Computed properties of Ba2Pb2TaNb3O12 (I4mm)

Ba2Pb2TaNb3O12 was built from BaPbTa2O6 (P4/mmm; itself made from BaTiO3 by substitution) by replacing 75% of the Ta by Nb in an ordered pattern.

Method
r2SCAN: meta-GGA DFT (VASP), gave the structure
MACE-MPA-0: machine-learned potential, relaxed for itself

Computing times, on virtual CPUs of a shared Intel Xeon server
Method | k-points | One run
r2SCAN (VASP) | 6×6×6 | not given
r2SCAN (GPAW) | 6×6×6 | 27 min on 8 CPUs
MACE-MPA-0 | n/a | under 1 s on 1 CPU
PBEsol+DMFT (w2dynamics) | 6×6×6 | not given
One run is the wall time to compute the 20-atom cell from scratch, at fixed geometry with those k-points, plus any analysis of its bands, orbitals and charges, which differs between methods. DMFT's k-points and times are for primitive cells, which can have fewer atoms, and one run covers its bands and all the iterations of its loop.

The density of states is a broadened average over interpolated bands, and can be 20% or more from the value at the Fermi level itself.

Structure
The crystal is tetragonal (I4mm). Its primitive cell in extended XYZ format, in Å:
20
Lattice="-4.0763 4.0763 0 -4.0763 -4.0763 0 4.0763 0 8.1747" pbc="T T T"
O 0 0 0.018
O -4.076 0 0.028
O 2.038 0 6.158
O -2.038 0 6.158
O 0 2.038 6.158
O 0 -2.038 6.158
O 0 0 4.079
O -4.076 0 4.062
O -6.097 0 2.036
O -2.056 0 2.036
O -4.076 -2.02 2.036
O -4.076 2.02 2.036
Ba -2.038 -2.038 4.094
Ba -2.038 2.038 4.094
Nb 0 0 6.133
Nb -4.076 0 6.158
Nb 0 0 2.036
Ta -4.076 0 2.031
Pb -2.038 2.038 8.119
Pb -2.038 -2.038 8.119

Properties
Method | Formation energy (eV/atom) | Volume per atom (Å³) | Bulk modulus (GPa) | Density of states within 0.4 eV of E_F (states/eV per atom)
r2SCAN | −2.704 | 13.58 | n/a | 0.30
MACE-MPA-0 | −2.530 | 14.13 | 167 | n/a

It has no band gap in r2SCAN, and the states at the Fermi level are mainly Nb d. Dynamical mean-field theory (PBEsol+DMFT in w2dynamics; U = 3.1 eV and J = 0.48 eV on Nb d; a static U of 8 eV on O p) describes the paramagnet at 600 K. Such results depend on U and J, and some true Mott insulators stay metals. The paramagnet is a Fermi liquid. It has a mass enhancement of 1.3 and no large unscreened d moment.

Stability
At 0 K, MACE-MPA-0 finds no imaginary vibration in a supercell of 80 atoms. Its r2SCAN energy of mixing from BaPbTa2O6 and BaPbNb2O6 in the P4/mmm structure is −6 meV/atom.